Relaxed structures: MnFeV2O7

In MnFeV2O7, every Fe atom was replaced by Co, Ni or Cu. Each began in the structure of MnFeV2O7, and the atoms and the lattice relaxed within its symmetry.

MnNiV2O7 (C2), spin-polarized, not the ground state, relaxed in PBE:
{"group": "C2", "cell": {"a": 6.417, "b": 8.564, "c": 5.04, "beta": 103.38}, "sites": [["Mn", "2a", 0, 0.8076, 0], ["Ni", "2a", 0, 0.1732, 0], ["O", "2b", 0, 0.5467, 0.5], ["O", "4c", 0.0788, 0.9882, 0.2767], ["O", "4c", 0.1905, 0.332, 0.2332], ["O", "4c", 0.2383, 0.6621, 0.1742], ["V", "4c", 0.2381, 0.504, 0.3964]]}
